Relaxed structures: ZnSnO2

In ZnSnO2 at 2 GPa, every Zn atom was replaced by Mg or Ge. Each began in the structure of ZnSnO2, and the atoms and the lattice relaxed at 2 GPa within its symmetry.

ZnSnO2 (P4mm), at 2 GPa, relaxed in PBE+D3(BJ) (ABINIT):
{"group": "P4mm", "cell": {"a": 3.854, "c": 4.188}, "sites": [["O", "2c", 0, 0.5, 0.032], ["Sn", "1b", 0.5, 0.5, 0.7677], ["Zn", "1a", 0, 0, 0.1683]]}
